Fe3Nb4O12F2 (R-3m)

The starting structure is that of Ca3Ta4O12F2 (R-3m), with Ca replaced by Fe, and Ta replaced by Nb.

Method
VASP relaxed the atoms and the lattice in PBE+U, with PBE PAW potentials (O, F, Fe_pv, Nb_pv), a 520 eV cutoff, Gaussian smearing of 0.05 eV, U = 5.3 eV on Fe d and 4×4×4 k-points along the computed cell's own vectors. r2SCAN was run once at that geometry, with no U, from the same starting spins. The spins are collinear and spin–orbit coupling is left out, so no moment has an orbital part. An atom's moment is the part within a sphere round it, so the atoms' moments needn't add up to the cell's. In a test, such moments on V to Ni lay typically 0.2 to 0.4 μB from measured ordered moments. In a test, a search of spin orders like the one below ended with antiparallel spins for three in four known antiferromagnets, and with parallel ones for seven in eight ferromagnets.

Computing times, on virtual CPUs of a shared Intel Xeon server
Method | k-points | Work | Runs | Total CPU time
PBE+U (VASP) | 4×4×4 | 1 cell of 21 atoms, relaxed | 3 | 3.3 h
r2SCAN (VASP) | 4×4×4 | 1 cell of 21 atoms, fixed geometry | 1 | 98 min
A total includes any relaxation, mostly from another method's geometry, and further runs for band edges, spin states, other properties or references, whose cells and meshes can differ.

A machine-learned potential finds that the relaxed structure, once disturbed, distorts and gains about 76 meV per atom or more. The PBE+U formation energy is against the pure elements, each relaxed by the same method but with no U on Fe. It includes the fitted corrections of Wang et al. (2021) that the Materials Project uses: −0.687 eV for each O, −0.462 eV for each F and −2.256 eV for each Fe. In a test on known compounds, such values lay typically 0.05 eV per atom from measured enthalpies, and over 0.18 in one case of ten. It doesn't show whether the crystal is stable against other compounds.

Results
Net spin moment of the 21-atom cell: PBE+U gives 12.00 μB, r2SCAN gives 12.00 μB
Formation energy: PBE+U gives −2.553 eV/atom
Volume: PBE+U gives 13.41 Å³ per atom

In PBE+U the state given has parallel spins, and a gap at the computed k-points. Its spins started with sizes of 5 μB on Fe and 0.6 μB on Nb. The crystal was first relaxed from a start with parallel spins, and one other pattern of signs was then tried at that geometry. The first state is the one given. The other had antiparallel spins that don't cancel, with a net moment of 4.00 μB for this cell, and lay within 1 meV per atom of Fe of it, above or below. So small a difference leaves the true order open. The relaxation kept the symmetry of the atoms and their starting spins. Any distortions of under 0.02 Å were then averaged out.

Structure
The crystal is trigonal (R-3m). Its 21-atom cell in JSON:
{"lattice_angstrom": [[3.7039, 2.1384, 5.9242], [-3.7039, 2.1384, 5.9242], [0.0, -4.2769, 5.9242]], "species": ["O", "O", "O", "O", "O", "O", "O", "O", "O", "O", "O", "O", "F", "F", "Fe", "Fe", "Fe", "Nb", "Nb", "Nb", "Nb"], "fractional": [[0.9424, 0.3229, 0.3229], [0.3222, 0.9251, 0.9251], [0.3229, 0.3229, 0.9424], [0.9251, 0.9251, 0.3222], [0.9251, 0.3222, 0.9251], [0.3229, 0.9424, 0.3229], [0.0576, 0.6771, 0.6771], [0.6778, 0.0749, 0.0749], [0.6771, 0.6771, 0.0576], [0.0749, 0.0749, 0.6778], [0.0749, 0.6778, 0.0749], [0.6771, 0.0576, 0.6771], [0.349, 0.349, 0.349], [0.651, 0.651, 0.651], [0.0, 0.5, 0.5], [0.5, 0.5, 0.0], [0.5, 0.0, 0.5], [0.0, 0.0, 0.0], [0.5, 0.0, 0.0], [0.0, 0.0, 0.5], [0.0, 0.5, 0.0]]}

Spin moments in μB, in the same order of atoms:
PBE+U: 0.01 0.02 0.01 0.02 0.02 0.01 0.01 0.02 0.01 0.02 0.02 0.01 0.03 0.03 3.79 3.79 3.79 0.02 0.01 0.01 0.01
r2SCAN: 0.02 0.03 0.02 0.03 0.03 0.02 0.02 0.03 0.02 0.03 0.03 0.02 0.06 0.06 3.71 3.71 3.71 0.02 0.01 0.01 0.01